Relaxed structures: TaWS4

In TaWS4, one Ta atom in 4 was replaced by V, Nb or La. All runs used one cell of 24 atoms, in which the atoms and the lattice relaxed.

La substituting for Ta in TaWS4 (P-6m2), 1 in 4, relaxed in PBE+D3(BJ) (GPAW):
{"group": "P-6m2", "cell": {"a": 6.633, "c": 12.054}, "sites": [["La", "1b", 0, 0, 0.5], ["S", "2g", 0, 0, 0.1262], ["S", "2h", "1/3", "2/3", 0.3747], ["S", "6n", 0.0004, 0.5002, 0.126], ["S", "6n", 0.3644, 0.1822, 0.3611], ["Ta", "3k", 0.5095, 0.019, 0.5], ["W", "1c", "1/3", "2/3", 0], ["W", "3j", 0.3333, 0.1667, 0]]}
